Computed properties of CaBi2TiO6 (R3)

The starting structure is a calculated one from the Alexandria database (agm004947627).

How was it computed?
Structure relaxed by r2SCAN in our DFT code. Also run on that structure: the hybrid HSE06 (VASP). Relaxed separately: PBEsol (our DFT code).

Computing times, on virtual CPUs of a shared AMD EPYC server
Method | k-points | One run
r2SCAN (our DFT code) | 6×6×6 | 71 s on 1 CPU
PBEsol (our DFT code) | 6×6×6 | 39 s on 1 CPU
MS1 (VASP) | 6×6×6 | not given
r2SCAN+D3(BJ)-ATM (our DFT code) | 6×6×6 | 40 s on 1 CPU
HSE06 (VASP) | 3×3×3 | not given
DD-r2SCANH+SOC (our DFT code) | 3×3×3 | 3.7 min on 2 CPUs
RPA@r2SCAN (VASP) | n/a | not given
One run is the wall time to compute the 10-atom cell from scratch, at fixed geometry with those k-points, plus any analysis of its bands, orbitals and charges, which differs between methods. One run of DD-r2SCANH+SOC (our DFT code) leaves out the run for its permittivity. The RPA's time for a cell covers about twenty starts of its program, on the primitive cell and several k-meshes, which count as one run.

Spin-orbit coupling is left out of the properties listed below, though the crystal holds Bi. A static permittivity above about 25 can be sensitive to the pseudopotential for Ti. Programs then differ by 10 to 40%, and two that agree can share an error.

Where are the atoms?
{"space_group": "R3 (No. 146, hexagonal axes)", "abc_angstrom": [5.793, 5.793, 14.543], "angles": [90, 90, 120], "sites": [["O", "9b", 0.0568, 0.6357, 0.2707], ["O", "9b", 0.0951, 0.3397, 0.1118], ["Ca", "3a", 0, 0, 0.9994], ["Ti", "3a", 0, 0, 0.5025], ["Bi", "3a", 0, 0, 0.2207], ["Bi", "3a", 0, 0, 0.7138]]}

What is known of its stability?
At 0 K, r2SCAN finds no imaginary vibration at the zone centre. The RPA's numerical error is about 5 meV per atom in a crystal with a clear gap and 15 in one without, or at times three times that, so it doesn't resolve smaller differences. In RPA@r2SCAN (VASP), at the r2SCAN geometry, this crystal's formation energy from the elements is −2.280 eV/atom.

What does the calculation predict?
Property | Method and value
Band gap (eV) | r2SCAN gives 3.34, HSE06 gives 4.12, PBEsol gives 2.87
Formation energy (eV/atom) | r2SCAN gives −2.303, PBEsol gives −2.202
Volume per atom (Å³) | r2SCAN gives 14.09, PBEsol gives 13.83
Mean static permittivity | r2SCAN gives 34.9, PBEsol gives 34.4
Bulk modulus (GPa) | PBEsol gives 93

In r2SCAN the gap is indirect; the valence edge is mainly O p; the conduction edge is mainly Ti d.